SrCaMg4Si2Sn2 (Amm2)

This crystal was modelled from SrMg2GaSn (I4mm) by replacing 50% of the Sr by Ca in an ordered pattern, then replacing Ga by Si.

r2SCAN: meta-GGA DFT (our DFT code), gave the structure
PBEsol: plane-wave DFT (our DFT code), relaxed for itself
PET-MAD-S 1.6: machine-learned potential, relaxed for itself
HSE12: hybrid DFT (our DFT code), relaxed for itself

Computing times, on virtual CPUs of a shared AMD EPYC server
Method | k-points | One run
r2SCAN (our DFT code) | 5×5×5 | 67 s on 1 CPU
PBEsol (our DFT code) | 5×5×5 | 31 s on 1 CPU
r2SCAN+D3(BJ) (VASP) | 5×5×5 | not given
HSE06 (our DFT code) | 5×5×5 | 88 s on 4 CPUs
HSE12 (our DFT code) | 5×5×5 | 92 s on 4 CPUs
PET-MAD-S 1.6 | n/a | under 1 s on 1 CPU
One run is the wall time to compute the 10-atom cell from scratch, at fixed geometry with those k-points, plus any analysis of its bands, orbitals and charges, which differs between methods.

HSE12 tends to make a metal's bands too wide and its moments too large, so a GGA is often nearer to measurement. HSE12 is a refit of the screened hybrid HSE06, with more exact exchange. The density of states is a broadened average over interpolated bands, and can be 20% or more from the value at the Fermi level itself.

Property | r2SCAN | PBEsol | PET-MAD-S 1.6 | HSE12
Formation energy (eV/atom) | −0.389 | −0.363 | −0.415 | n/a
Volume per atom (Å³) | 24.71 | 24.23 | 24.49 | 24.68
Bulk modulus (GPa) | n/a | 48 | 47 | n/a
Density of states at E_F (states/eV per atom) | 0.28 | 0.37 | n/a | 0.20
Highest phonon at Γ (cm⁻¹) | 322 | 318 | 318 | n/a

It has no band gap in r2SCAN. It has none in HSE06 or HSE12 either.

At 0 K, r2SCAN finds no imaginary vibration at the zone centre.

data_SrCaMg4Si2Sn2
_symmetry_space_group_name_H-M 'Amm2'
_symmetry_Int_Tables_number 38
_cell_length_a 6.468
_cell_length_b 6.472
_cell_length_c 11.803
_cell_angle_alpha 90
_cell_angle_beta 90
_cell_angle_gamma 90
loop_
_atom_site_label
_atom_site_fract_x
_atom_site_fract_y
_atom_site_fract_z
Mg1 0.2484 0.2487 0.2413
Si1 0.5 0 0.1152
Si2 0 0 0.6162
Ca1 0 0 0.9977
Sr1 0.5 0 0.5004
Sn1 0 0 0.3916
Sn2 0.5 0 0.8901